Relaxed structures: Pd2TeSe3

Biaxial strain was applied to Pd2TeSe3 in the (010) plane. Positive strain is tensile. The atoms and the rest of the lattice relaxed, so that the only stress is the imposed one.

Pd2TeSe3 (Pc), relaxed in rev-vdW-DF2 (VASP):
{"group": "Pc", "cell": {"a": 6.353, "b": 6.305, "c": 6.365, "beta": 90.54}, "sites": [["Pd", "2a", 0.0057, 0.2529, 0.9951], ["Pd", "2a", 0.4924, 0.2594, 0.5033], ["Se", "2a", 0.1129, 0.1348, 0.3864], ["Se", "2a", 0.3781, 0.3688, 0.8788], ["Se", "2a", 0.8883, 0.3668, 0.6129], ["Te", "2a", 0.6227, 0.1302, 0.1235]]}

Pd2TeSe3 (Pc), -1.5% biaxial strain in the (010) plane, relaxed in rev-vdW-DF2 (VASP):
{"group": "Pc", "cell": {"a": 6.257, "b": 6.433, "c": 6.271, "beta": 90.54}, "sites": [["Pd", "2a", 0.0061, 0.2534, 0.9958], ["Pd", "2a", 0.4929, 0.2604, 0.5036], ["Se", "2a", 0.1147, 0.1352, 0.3845], ["Se", "2a", 0.3777, 0.3707, 0.8792], ["Se", "2a", 0.8859, 0.3674, 0.614], ["Te", "2a", 0.6227, 0.1277, 0.1229]]}

Pd2TeSe3 (Pc), -0.75% biaxial strain in the (010) plane, relaxed in rev-vdW-DF2 (VASP):
{"group": "Pc", "cell": {"a": 6.304, "b": 6.365, "c": 6.318, "beta": 90.54}, "sites": [["Pd", "2a", 0.0059, 0.2531, 0.9953], ["Pd", "2a", 0.4926, 0.26, 0.5035], ["Se", "2a", 0.1139, 0.1348, 0.3853], ["Se", "2a", 0.3778, 0.3697, 0.879], ["Se", "2a", 0.8869, 0.3672, 0.6135], ["Te", "2a", 0.6228, 0.1288, 0.1234]]}

Pd2TeSe3 (Pc), +0.75% biaxial strain in the (010) plane, relaxed in rev-vdW-DF2 (VASP):
{"group": "Pc", "cell": {"a": 6.4, "b": 6.251, "c": 6.414, "beta": 90.54}, "sites": [["Pd", "2a", 0.0054, 0.2527, 0.9949], ["Pd", "2a", 0.4923, 0.2588, 0.503], ["Se", "2a", 0.112, 0.135, 0.3874], ["Se", "2a", 0.3783, 0.3678, 0.8787], ["Se", "2a", 0.8896, 0.3663, 0.6124], ["Te", "2a", 0.6224, 0.1317, 0.1236]]}

Pd2TeSe3 (Pc), +1.5% biaxial strain in the (010) plane, relaxed in rev-vdW-DF2 (VASP):
{"group": "Pc", "cell": {"a": 6.447, "b": 6.204, "c": 6.461, "beta": 90.54}, "sites": [["Pd", "2a", 0.0052, 0.2526, 0.9949], ["Pd", "2a", 0.4922, 0.2582, 0.5028], ["Se", "2a", 0.1112, 0.1352, 0.3882], ["Se", "2a", 0.3784, 0.3669, 0.8786], ["Se", "2a", 0.8909, 0.3657, 0.6121], ["Te", "2a", 0.6221, 0.1332, 0.1235]]}

Pd2TeSe3 (Pc), +1.5% biaxial strain in the (010) plane, other dimensions held, relaxed in rev-vdW-DF2 (VASP):
{"group": "Pc", "cell": {"a": 6.447, "b": 6.305, "c": 6.461, "beta": 90.54}, "sites": [["Pd", "2a", 0.0048, 0.2526, 0.9953], ["Pd", "2a", 0.4927, 0.258, 0.5026], ["Se", "2a", 0.1108, 0.1355, 0.3891], ["Se", "2a", 0.3791, 0.3678, 0.8795], ["Se", "2a", 0.8914, 0.3653, 0.6115], ["Te", "2a", 0.6211, 0.1328, 0.122]]}
